Relaxed structures: MoN

In MoN, every Mo atom was replaced by Sc or In. Each began in the structure of MoN, and the atoms and the lattice relaxed within its symmetry.

MoN (P-6m2), relaxed in vdW-DF2 (VASP):
{"group": "P-6m2", "cell": {"a": 2.942, "c": 2.915}, "sites": [["Mo", "1e", "2/3", "1/3", 0], ["N", "1b", 0, 0, 0.5]]}

MoN (P-6m2), relaxed in AM05 (Quantum ESPRESSO):
{"group": "P-6m2", "cell": {"a": 2.839, "c": 2.822}, "sites": [["Mo", "1e", "2/3", "1/3", 0], ["N", "1b", 0, 0, 0.5]]}

ScN (P-6m2), unstable to distortion according to a learned potential, relaxed in vdW-DF2 (VASP):
{"group": "P-6m2", "cell": {"a": 3.155, "c": 2.868}, "sites": [["N", "1b", 0, 0, 0.5], ["Sc", "1e", "2/3", "1/3", 0]]}

ScN (P-6m2), unstable to distortion according to a learned potential, relaxed in HSE06 (our DFT code):
{"group": "P-6m2", "cell": {"a": 3.086, "c": 2.81}, "sites": [["N", "1b", 0, 0, 0.5], ["Sc", "1e", "2/3", "1/3", 0]]}

InN (P-6m2), unstable to distortion according to a learned potential, relaxed in vdW-DF2 (VASP):
{"group": "P-6m2", "cell": {"a": 3.359, "c": 3.023}, "sites": [["In", "1e", "2/3", "1/3", 0], ["N", "1b", 0, 0, 0.5]]}

InN (P-6m2), unstable to distortion according to a learned potential, relaxed in AM05 (Quantum ESPRESSO):
{"group": "P-6m2", "cell": {"a": 3.211, "c": 2.908}, "sites": [["In", "1e", "2/3", "1/3", 0], ["N", "1b", 0, 0, 0.5]]}

InN (P-6m2), unstable to distortion according to a learned potential, relaxed in HSE06 (our DFT code):
{"group": "P-6m2", "cell": {"a": 3.203, "c": 2.905}, "sites": [["In", "1e", "2/3", "1/3", 0], ["N", "1b", 0, 0, 0.5]]}

InN (P-6m2), unstable to distortion according to a learned potential, relaxed in LDA (CP2K):
{"group": "P-6m2", "cell": {"a": 3.203, "c": 2.9}, "sites": [["In", "1e", "2/3", "1/3", 0], ["N", "1b", 0, 0, 0.5]]}
